Relaxed structures: YTh3P8

In YTh3P8, one P atom in 16 (site 7 of 8) was replaced by Cl, As or Se. All runs used one cell of 24 atoms, in which the atoms and the lattice relaxed.

YTh3P8 (Pm), relaxed in r2SCAN:
{"group": "Pm", "cell": {"a": 7.057, "b": 3.815, "c": 9.522, "beta": 90.34}, "sites": [["P", "1a", 0.3812, 0, 0.1585], ["P", "1a", 0.4013, 0, 0.5361], ["P", "1a", 0.8886, 0, 0.3422], ["P", "1a", 0.9142, 0, 0.9627], ["P", "1b", 0.0971, 0.5, 0.0441], ["P", "1b", 0.1174, 0.5, 0.6578], ["P", "1b", 0.5807, 0.5, 0.4602], ["P", "1b", 0.6179, 0.5, 0.8406], ["Th", "1a", 0.3029, 0, 0.8482], ["Th", "1a", 0.8008, 0, 0.6485], ["Th", "1b", 0.7004, 0.5, 0.1566], ["Y", "1b", 0.1975, 0.5, 0.3445]]}

Cl substituting for P (site 7 of 8) in YTh3P8 (Pm), 1 in 16, relaxed in r2SCAN:
24
Lattice="0 -7.6861 0 7.1852 -3.8431 0.0352 0.0481 3.8431 9.3926" pbc="T T T"
P 6.607 -10.559 0.393
P 6.607 -6.735 0.393
P 4.292 -8.647 1.536
Th 2.07 -6.781 1.538
Cl 4.243 -4.804 1.528
Th 2.07 -2.826 1.538
P 0.734 -4.804 3.215
P 0.641 -0.961 3.193
Y 5.804 -6.794 3.284
Y 5.804 -2.814 3.284
P 3.117 -6.72 4.349
P 3.117 -2.887 4.349
P 4.338 -4.804 5.057
P 4.337 -0.961 5.06
Th 1.502 -4.804 6.102
Th 1.479 -0.961 6.062
P 6.44 -6.724 6.216
P 6.44 -2.884 6.216
P 2.839 -2.852 7.928
Th 5.096 -0.961 7.926
P 2.839 0.93 7.928
Th 5.05 -4.804 8.009
P 0.676 -0.961 9.017
P 0.658 2.882 9.013

Cl substituting for P (site 7 of 8) in YTh3P8 (Pm), 1 in 16, relaxed in PBEsol:
24
Lattice="0 -7.5651 0 7.033 -3.7826 0.0306 0.0415 3.7826 9.307" pbc="T T T"
P 6.466 -10.389 0.374
P 6.466 -6.633 0.374
P 4.236 -8.511 1.535
Th 2.042 -6.667 1.527
Th 2.042 -2.789 1.527
Cl 4.191 -4.728 1.551
Y 5.672 -6.673 3.235
P 0.713 -4.728 3.17
Y 5.672 -2.784 3.235
P 0.639 -0.946 3.153
P 3.051 -6.617 4.319
P 3.051 -2.839 4.319
P 4.3 -4.728 5.038
P 4.313 -0.946 5.048
Th 1.443 -4.728 6.004
Th 1.427 -0.946 5.964
P 6.228 -6.62 6.146
P 6.228 -2.836 6.146
P 2.699 -2.803 7.858
Th 4.962 -0.946 7.908
P 2.699 0.912 7.858
Th 4.925 -4.728 7.959
P 0.732 -0.946 8.898
P 0.699 2.837 8.904

As substituting for P (site 7 of 8) in YTh3P8 (Pm), 1 in 16, relaxed in r2SCAN:
24
Lattice="0 -7.6498 0 7.0794 -3.8249 0.0272 0.0358 3.8249 9.528" pbc="T T T"
P 6.372 -10.538 0.446
P 6.372 -6.674 0.446
P 4.378 -8.606 1.528
Th 2.093 -6.711 1.497
As 4.427 -4.781 1.53
Th 2.093 -2.851 1.497
Y 5.711 -6.718 3.338
P 0.81 -4.781 3.265
Y 5.711 -2.844 3.338
P 0.786 -0.956 3.265
P 2.984 -6.694 4.387
P 2.984 -2.868 4.387
P 4.256 -4.781 5.126
P 4.227 -0.956 5.107
Th 1.444 -4.781 6.192
Th 1.436 -0.956 6.185
P 6.296 -6.684 6.293
P 6.296 -2.878 6.293
P 2.746 -2.864 8.02
Th 4.977 -0.956 8.044
P 2.746 0.951 8.02
Th 4.972 -4.781 8.104
P 0.645 -0.956 9.177
P 0.619 2.869 9.174

As substituting for P (site 7 of 8) in YTh3P8 (Pm), 1 in 16, relaxed in PBEsol:
24
Lattice="0 -7.5471 0 6.9192 -3.7735 0.0272 0.0353 3.7735 9.4527" pbc="T T T"
P 6.201 -10.383 0.459
P 6.201 -6.598 0.459
P 4.339 -8.49 1.531
Th 2.061 -6.622 1.467
As 4.369 -4.717 1.541
Th 2.061 -2.812 1.467
P 0.829 -4.717 3.232
P 0.797 -0.943 3.232
Y 5.598 -6.63 3.334
Y 5.598 -2.804 3.334
P 2.9 -6.604 4.338
P 2.9 -2.83 4.338
P 4.2 -4.717 5.102
P 4.171 -0.943 5.088
Th 1.395 -4.717 6.119
Th 1.387 -0.943 6.113
P 6.097 -6.595 6.238
P 6.097 -2.839 6.238
P 2.629 -2.825 7.954
Th 4.847 -0.943 8.007
P 2.629 0.939 7.954
Th 4.841 -4.717 8.055
P 0.663 -0.943 9.081
P 0.642 2.83 9.08

Se substituting for P (site 7 of 8) in YTh3P8 (Pm), 1 in 16, relaxed in r2SCAN:
24
Lattice="0 -7.6757 0 7.1296 -3.8378 0.021 0.028 3.8378 9.4751" pbc="T T T"
P 6.508 -10.498 0.4
P 6.508 -6.772 0.4
P 4.344 -8.635 1.529
Th 2.087 -6.75 1.519
Se 4.337 -4.797 1.534
Th 2.087 -2.844 1.519
P 0.764 -4.797 3.242
P 0.723 -0.959 3.243
Y 5.739 -6.751 3.297
Y 5.739 -2.844 3.297
P 3.026 -6.711 4.379
P 3.026 -2.883 4.379
P 4.276 -4.797 5.091
P 4.276 -0.959 5.092
Th 1.447 -0.959 6.142
Th 1.456 -4.797 6.154
P 6.348 -6.718 6.255
P 6.348 -2.877 6.255
Th 4.989 -4.797 8.047
P 2.781 -2.87 7.981
Th 5.021 -0.959 8.013
P 2.781 0.951 7.981
P 0.648 -0.959 9.102
P 0.633 2.878 9.103

Se substituting for P (site 7 of 8) in YTh3P8 (Pm), 1 in 16, relaxed in PBEsol:
24
Lattice="0 -7.5678 0 6.9807 -3.7839 0.0217 0.0285 3.7839 9.3907" pbc="T T T"
P 6.345 -10.346 0.408
P 6.345 -6.682 0.408
P 4.308 -8.514 1.525
Th 2.056 -6.655 1.49
Se 4.288 -4.73 1.546
Th 2.056 -2.805 1.49
P 0.776 -4.73 3.204
P 0.737 -0.946 3.209
Y 5.629 -6.653 3.282
Y 5.629 -2.807 3.282
P 2.949 -6.617 4.33
P 2.949 -2.842 4.33
P 4.225 -4.73 5.06
P 4.228 -0.946 5.066
Th 1.41 -4.73 6.076
Th 1.405 -0.946 6.063
P 6.167 -6.624 6.195
P 6.167 -2.836 6.195
P 2.672 -2.829 7.91
P 2.672 0.937 7.91
Th 4.873 -4.73 7.989
Th 4.9 -0.946 7.971
P 0.673 -0.946 9.002
P 0.651 2.838 9.008
